Relaxed structures: Ti3GeO8

Biaxial strain was applied to Ti3GeO8 in the (11-20) plane. Positive strain is tensile. The atoms and the rest of the lattice relaxed, so that the only stress is the imposed one.

Ti3GeO8 (P3m1), relaxed in PBEsol (GPAW):
{"group": "P3m1", "cell": {"a": 5.847, "c": 9.562}, "sites": [["Ge", "1a", 0, 0, 0.9392], ["O", "1a", 0, 0, 0.7556], ["O", "1c", "2/3", "1/3", 0.2459], ["O", "3d", 0.3282, 0.1641, 0.999], ["O", "3d", 0.3329, 0.1664, 0.5007], ["Ti", "1a", 0, 0, 0.5674], ["Ti", "1c", "2/3", "1/3", 0.0575], ["Ti", "1c", "2/3", "1/3", 0.4353]]}

Ti3GeO8 (P3m1), -1% biaxial strain in the (11-20) plane, relaxed in PBEsol (GPAW):
{"group": "Cm", "cell": {"a": 10.027, "b": 5.927, "c": 9.466, "beta": 90.0}, "sites": [["Ge", "2a", 0.1685, 0.5, 0.9404], ["O", "2a", 0.0024, 0.5, 0.9987], ["O", "2a", 0.17, 0.5, 0.7554], ["O", "2a", 0.3323, 0, 0.2458], ["O", "2a", 0.4995, 0, 0.502], ["O", "4b", 0.2487, 0.2544, 0.9996], ["O", "4b", 0.2492, 0.2503, 0.4999], ["Ti", "2a", 0.1681, 0.5, 0.5661], ["Ti", "2a", 0.3314, 0, 0.4364], ["Ti", "2a", 0.3318, 0, 0.0563]]}

Ti3GeO8 (P3m1), +1% biaxial strain in the (11-20) plane, relaxed in PBEsol (GPAW):
{"group": "Cm", "cell": {"a": 10.229, "b": 5.768, "c": 9.657, "beta": 90.0}, "sites": [["Ge", "2a", 0.3346, 0, 0.062], ["O", "2a", 0.0001, 0.5, 0.4991], ["O", "2a", 0.165, 0.5, 0.7539], ["O", "2a", 0.3355, 0, 0.2442], ["O", "2a", 0.4968, 0, 0.0009], ["O", "4b", 0.2505, 0.2496, 0.4992], ["O", "4b", 0.2508, 0.2466, 0.0014], ["Ti", "2a", 0.1648, 0.5, 0.9414], ["Ti", "2a", 0.1654, 0.5, 0.5657], ["Ti", "2a", 0.3352, 0, 0.4315]]}

Ti3GeO8 (P3m1), +2% biaxial strain in the (11-20) plane, relaxed in PBEsol (GPAW):
{"group": "Cm", "cell": {"a": 10.33, "b": 5.691, "c": 9.753, "beta": 90.0}, "sites": [["Ge", "2a", 0.3359, 0, 0.0631], ["O", "2a", 0.0002, 0.5, 0.4991], ["O", "2a", 0.1635, 0.5, 0.7537], ["O", "2a", 0.3374, 0, 0.2441], ["O", "2a", 0.4965, 0, 0.0012], ["O", "4b", 0.2506, 0.2469, 0.0017], ["O", "4b", 0.2506, 0.2496, 0.499], ["Ti", "2a", 0.1632, 0.5, 0.9404], ["Ti", "2a", 0.164, 0.5, 0.5666], ["Ti", "2a", 0.3368, 0, 0.4305]]}

Ti3GeO8 (P3m1), +2% biaxial strain in the (11-20) plane, other dimensions held, relaxed in PBEsol (GPAW):
{"group": "Cm", "cell": {"a": 10.33, "b": 5.847, "c": 9.753, "beta": 90.0}, "sites": [["Ge", "2a", 0.3344, 0, 0.0619], ["O", "2a", 0.1652, 0.5, 0.7538], ["O", "2a", 0.3349, 0, 0.2443], ["O", "2a", 0.4971, 0, 0.0014], ["O", "2a", 0.5, 0, 0.499], ["O", "4b", 0.2503, 0.2497, 0.4991], ["O", "4b", 0.2511, 0.2465, 0.0014], ["Ti", "2a", 0.1652, 0.5, 0.9415], ["Ti", "2a", 0.1655, 0.5, 0.5652], ["Ti", "2a", 0.3348, 0, 0.4318]]}
